Relaxed structures: NbMoCu3Al3

A uniaxial stress strained NbMoCu3Al3 along [001]. Positive strain is tensile. Indices refer to the conventional cell of the ordered crystal (Pmm2). On the tetragonal axes of the simpler crystal in which Al and Cu aren't told apart, [001] is of the type <001>. The atoms and the rest of the lattice relaxed, so that the only stress is the imposed one.

NbMoCu3Al3 (Pmm2), -2.4% uniaxial strain along [001], relaxed in r2SCAN (VASP):
{"group": "Pmm2", "cell": {"a": 3.839, "b": 3.932, "c": 7.484}, "sites": [["Al", "1b", 0, 0.5, 0.7618], ["Al", "1c", 0.5, 0, 0.2468], ["Al", "1c", 0.5, 0, 0.7557], ["Cu", "1a", 0, 0, 0.4753], ["Cu", "1b", 0, 0.5, 0.2423], ["Cu", "1d", 0.5, 0.5, 0.0132], ["Mo", "1a", 0, 0, 0.0149], ["Nb", "1d", 0.5, 0.5, 0.4899]]}

NbMoCu3Al3 (Pmm2), -2.4% uniaxial strain along [001], relaxed in PBEsol (VASP):
{"group": "Pmm2", "cell": {"a": 3.822, "b": 3.911, "c": 7.481}, "sites": [["Al", "1b", 0, 0.5, 0.761], ["Al", "1c", 0.5, 0, 0.2467], ["Al", "1c", 0.5, 0, 0.7555], ["Cu", "1a", 0, 0, 0.4755], ["Cu", "1b", 0, 0.5, 0.243], ["Cu", "1d", 0.5, 0.5, 0.0138], ["Mo", "1a", 0, 0, 0.0142], ["Nb", "1d", 0.5, 0.5, 0.4902]]}

NbMoCu3Al3 (Pmm2), -1.2% uniaxial strain along [001], relaxed in r2SCAN (VASP):
{"group": "Pmm2", "cell": {"a": 3.817, "b": 3.919, "c": 7.576}, "sites": [["Al", "1b", 0, 0.5, 0.7625], ["Al", "1c", 0.5, 0, 0.2466], ["Al", "1c", 0.5, 0, 0.756], ["Cu", "1a", 0, 0, 0.4723], ["Cu", "1b", 0, 0.5, 0.2427], ["Cu", "1d", 0.5, 0.5, 0.0149], ["Mo", "1a", 0, 0, 0.0143], ["Nb", "1d", 0.5, 0.5, 0.4907]]}

NbMoCu3Al3 (Pmm2), -1.2% uniaxial strain along [001], relaxed in PBEsol (VASP):
{"group": "Pmm2", "cell": {"a": 3.801, "b": 3.898, "c": 7.573}, "sites": [["Al", "1b", 0, 0.5, 0.7618], ["Al", "1c", 0.5, 0, 0.2465], ["Al", "1c", 0.5, 0, 0.7558], ["Cu", "1a", 0, 0, 0.4726], ["Cu", "1b", 0, 0.5, 0.2433], ["Cu", "1d", 0.5, 0.5, 0.0155], ["Mo", "1a", 0, 0, 0.0136], ["Nb", "1d", 0.5, 0.5, 0.4909]]}

NbMoCu3Al3 (Pmm2), +1.2% uniaxial strain along [001], relaxed in r2SCAN (VASP):
{"group": "Pmm2", "cell": {"a": 3.775, "b": 3.899, "c": 7.76}, "sites": [["Al", "1b", 0, 0.5, 0.7647], ["Al", "1c", 0.5, 0, 0.2461], ["Al", "1c", 0.5, 0, 0.7569], ["Cu", "1a", 0, 0, 0.4643], ["Cu", "1b", 0, 0.5, 0.2433], ["Cu", "1d", 0.5, 0.5, 0.019], ["Mo", "1a", 0, 0, 0.0131], ["Nb", "1d", 0.5, 0.5, 0.4924]]}

NbMoCu3Al3 (Pmm2), +1.2% uniaxial strain along [001], relaxed in PBEsol (VASP):
{"group": "Pmm2", "cell": {"a": 3.759, "b": 3.878, "c": 7.757}, "sites": [["Al", "1b", 0, 0.5, 0.7637], ["Al", "1c", 0.5, 0, 0.2462], ["Al", "1c", 0.5, 0, 0.7565], ["Cu", "1a", 0, 0, 0.466], ["Cu", "1b", 0, 0.5, 0.2437], ["Cu", "1d", 0.5, 0.5, 0.0189], ["Mo", "1a", 0, 0, 0.0124], ["Nb", "1d", 0.5, 0.5, 0.4927]]}

NbMoCu3Al3 (Pmm2), +2.4% uniaxial strain along [001], relaxed in r2SCAN (VASP):
{"group": "Pmm2", "cell": {"a": 3.756, "b": 3.889, "c": 7.852}, "sites": [["Al", "1b", 0, 0.5, 0.7659], ["Al", "1c", 0.5, 0, 0.2458], ["Al", "1c", 0.5, 0, 0.7576], ["Cu", "1a", 0, 0, 0.4611], ["Cu", "1b", 0, 0.5, 0.2435], ["Cu", "1d", 0.5, 0.5, 0.0202], ["Mo", "1a", 0, 0, 0.0125], ["Nb", "1d", 0.5, 0.5, 0.4935]]}

NbMoCu3Al3 (Pmm2), +2.4% uniaxial strain along [001], relaxed in PBEsol (VASP):
{"group": "Pmm2", "cell": {"a": 3.741, "b": 3.867, "c": 7.849}, "sites": [["Al", "1b", 0, 0.5, 0.7648], ["Al", "1c", 0.5, 0, 0.2458], ["Al", "1c", 0.5, 0, 0.7571], ["Cu", "1a", 0, 0, 0.4625], ["Cu", "1b", 0, 0.5, 0.2439], ["Cu", "1d", 0.5, 0.5, 0.0206], ["Mo", "1a", 0, 0, 0.0117], ["Nb", "1d", 0.5, 0.5, 0.4937]]}

NbMoCu3Al3 (Pmm2), +2.4% uniaxial strain along [001], other dimensions held, relaxed in r2SCAN (VASP):
{"group": "Pmm2", "cell": {"a": 3.795, "b": 3.909, "c": 7.852}, "sites": [["Al", "1b", 0, 0.5, 0.7658], ["Al", "1c", 0.5, 0, 0.2456], ["Al", "1c", 0.5, 0, 0.7582], ["Cu", "1a", 0, 0, 0.4602], ["Cu", "1b", 0, 0.5, 0.2434], ["Cu", "1d", 0.5, 0.5, 0.0207], ["Mo", "1a", 0, 0, 0.0131], ["Nb", "1d", 0.5, 0.5, 0.493]]}

NbMoCu3Al3 (Pmm2), +2.4% uniaxial strain along [001], other dimensions held, relaxed in PBEsol (VASP):
{"group": "Pmm2", "cell": {"a": 3.78, "b": 3.887, "c": 7.849}, "sites": [["Al", "1b", 0, 0.5, 0.7647], ["Al", "1c", 0.5, 0, 0.2456], ["Al", "1c", 0.5, 0, 0.7577], ["Cu", "1a", 0, 0, 0.4617], ["Cu", "1b", 0, 0.5, 0.2439], ["Cu", "1d", 0.5, 0.5, 0.0208], ["Mo", "1a", 0, 0, 0.0124], ["Nb", "1d", 0.5, 0.5, 0.4932]]}
